Relaxed structures: TiSnS4

Films of TiSnS4 with (110) faces were cut to different thicknesses. Each has the bulk's composition, and bare surfaces. Indices refer to the conventional cell of the ordered crystal (Imma). The in-plane lattice was held at the bulk's, and all atoms relaxed.

The (110) surface of TiSnS4 (Imma), 5.0 Å film, relaxed in PBEsol (VASP):
12
Lattice="7.1328 0.0003 0 -0.1007 7.132 0 0 0 15.6663" pbc="T T F"
S 6.958 0.107 6.333
S 3.37 3.306 6.262
S 6.764 3.315 6.52
S 3.567 6.991 6.661
Sn 1.844 1.561 6.887
Ti 4.965 1.729 6.897
Ti 6.796 3.586 8.77
Sn 6.92 6.709 8.779
S 1.515 4.909 9.005
S 5.235 1.764 9.146
S 1.313 1.615 9.334
S 5.197 5.158 9.404

The (110) surface of TiSnS4 (Imma), 7.5 Å film, relaxed in PBEsol (VASP):
18
Lattice="7.1328 0.0003 0 -0.1007 7.132 0 0 0 18.1651" pbc="T T F"
S 3.358 3.177 6.237
S 6.972 0.036 6.462
S 3.788 6.93 6.455
S 6.83 3.272 6.726
Sn 1.976 1.296 6.84
Ti 5.089 1.758 6.876
S 5.062 5.086 8.912
S 1.488 5.006 8.976
Ti 6.859 3.339 9.083
Sn 6.808 6.905 9.083
S 5.096 1.672 9.189
S 1.523 1.592 9.253
Ti 1.496 4.92 11.289
Sn 4.609 5.382 11.325
S 6.887 3.407 11.439
S 6.745 6.642 11.703
S 2.696 6.88 11.71
S 3.227 3.501 11.928

The (110) surface of TiSnS4 (Imma), 10.0 Å film, relaxed in PBEsol (VASP):
24
Lattice="7.1328 0.0003 0 -0.1007 7.132 0 0 0 20.6639" pbc="T T F"
S 3.286 3.138 6.185
S 6.95 0.079 6.438
S 3.776 6.889 6.507
S 6.736 3.374 6.673
Sn 1.982 1.248 6.887
Ti 5.051 1.765 6.853
Ti 6.876 3.487 8.955
S 5.055 1.742 9.127
S 4.978 5.067 9.06
Sn 6.671 6.925 9.051
S 1.399 5.109 9.172
S 1.4 1.642 9.252
S 3.093 3.359 11.412
S 6.759 3.31 11.492
S 2.943 6.835 11.537
Sn 4.916 5.146 11.613
S 6.751 6.865 11.604
Ti 1.225 4.989 11.709
Sn 3.494 2.783 13.777
Ti 2.92 6.838 13.811
S 1.335 5.13 13.991
S 5.013 0.908 14.157
S 4.633 4.963 14.226
S 1.623 1.452 14.479

The (110) surface of TiSnS4 (Imma), 12.5 Å film, relaxed in PBEsol (VASP):
30
Lattice="7.1328 0.0003 0 -0.1007 7.132 0 0 0 23.1628" pbc="T T F"
S 3.331 3.095 6.197
S 6.991 0.036 6.457
S 3.852 6.858 6.491
S 6.807 3.326 6.678
Sn 2.039 1.186 6.882
Ti 5.115 1.747 6.861
Ti 6.967 3.433 8.979
S 5.045 5.022 9.038
S 5.102 1.724 9.141
S 1.487 5.078 9.13
Sn 6.703 6.912 9.078
S 1.476 1.571 9.255
S 6.854 3.274 11.439
S 3.09 3.258 11.543
Ti 1.372 5.009 11.581
Sn 4.938 5.009 11.581
S 6.786 6.759 11.62
S 3.022 6.743 11.724
S 1.369 1.314 13.908
S 4.875 1.162 14.022
S 1.257 4.939 14.032
Sn 3.174 3.105 14.084
S 4.832 4.995 14.125
Ti 2.909 6.584 14.183
Ti 4.862 1.139 16.302
Sn 0.805 1.699 16.281
S 3.069 6.691 16.484
S 2.986 2.85 16.706
S 6.024 3.16 16.672
S 6.545 6.923 16.965
